Relaxed structures: Cd3ZnS2Se2

Superlattices of Cd3ZnS2Se2 and Cd3ZnTe2Se2 were built with (001) interfaces. Each has n planes of S and then n of Te, and n was varied. Indices refer to the conventional cell of the ordered crystal (Pm). Each stands free: its atoms and lattice relaxed, so the two kinds of layer share one in-plane lattice. The two pure crystals are given unstrained, in the same structure.

Cd3ZnS2Se2 (Pm), relaxed in PBEsol (GPAW):
{"group": "Pm", "cell": {"a": 6.775, "b": 4.098, "c": 7.135, "beta": 90.07}, "sites": [["Cd", "1a", 0.488, 0, 0.3422], ["Cd", "1b", 0.0095, 0.5, 0.1653], ["Cd", "1b", 0.4817, 0.5, 0.8253], ["S", "1a", 0.1173, 0, 0.3517], ["S", "1b", 0.1107, 0.5, 0.8166], ["Se", "1a", 0.6501, 0, 0.6702], ["Se", "1b", 0.6227, 0.5, 0.163], ["Zn", "1a", 0.0119, 0, 0.6658]]}

Cd3ZnTeSSe2 (Pm), 2 + 2 superlattice, relaxed in PBEsol (GPAW) (doubtful: the cells may differ in a second way, such as a distortion that only some of them made, so their differences needn't come from the stated change):
{"group": "Pm", "cell": {"a": 6.931, "b": 4.229, "c": 14.706, "beta": 90.15}, "sites": [["Cd", "1a", 0.4761, 0, 0.1669], ["Cd", "1a", 0.5268, 0, 0.6737], ["Cd", "1b", 0.0045, 0.5, 0.5808], ["Cd", "1b", 0.4726, 0.5, 0.9166], ["Cd", "1b", 0.5225, 0.5, 0.4109], ["Cd", "1b", 0.9925, 0.5, 0.083], ["S", "1a", 0.1103, 0, 0.1631], ["S", "1b", 0.1045, 0.5, 0.9179], ["Se", "1a", 0.6405, 0, 0.8439], ["Se", "1a", 0.649, 0, 0.3254], ["Se", "1b", 0.6104, 0.5, 0.0833], ["Se", "1b", 0.628, 0.5, 0.5815], ["Te", "1a", 0.1278, 0, 0.6869], ["Te", "1b", 0.1228, 0.5, 0.4], ["Zn", "1a", 0.0002, 0, 0.312], ["Zn", "1a", 0.9954, 0, 0.8542]]}

Cd3ZnTeSSe2 (Pm), 3 + 3 superlattice, relaxed in PBEsol (GPAW) (doubtful: the cells may differ in a second way, such as a distortion that only some of them made, so their differences needn't come from the stated change):
{"group": "Pm", "cell": {"a": 6.933, "b": 4.242, "c": 22.003, "beta": 90.01}, "sites": [["Cd", "1a", 0.4751, 0, 0.8918], ["Cd", "1a", 0.4832, 0, 0.2138], ["Cd", "1a", 0.5229, 0, 0.5545], ["Cd", "1b", 0.0027, 0.5, 0.6192], ["Cd", "1b", 0.4749, 0.5, 0.0575], ["Cd", "1b", 0.5177, 0.5, 0.3845], ["Cd", "1b", 0.5216, 0.5, 0.7296], ["Cd", "1b", 0.9934, 0.5, 0.9515], ["Cd", "1b", 0.9978, 0.5, 0.2579], ["S", "1a", 0.1098, 0, 0.8978], ["S", "1a", 0.1167, 0, 0.2054], ["S", "1b", 0.1064, 0.5, 0.062], ["Se", "1a", 0.642, 0, 0.1056], ["Se", "1a", 0.6454, 0, 0.4416], ["Se", "1a", 0.6489, 0, 0.7863], ["Se", "1b", 0.6117, 0.5, 0.9466], ["Se", "1b", 0.6187, 0.5, 0.2694], ["Se", "1b", 0.6265, 0.5, 0.6156], ["Te", "1a", 0.1254, 0, 0.5486], ["Te", "1b", 0.1175, 0.5, 0.3798], ["Te", "1b", 0.1226, 0.5, 0.7399], ["Zn", "1a", 0.0015, 0, 0.1058], ["Zn", "1a", 0.9945, 0, 0.4373], ["Zn", "1a", 0.9992, 0, 0.7981]]}
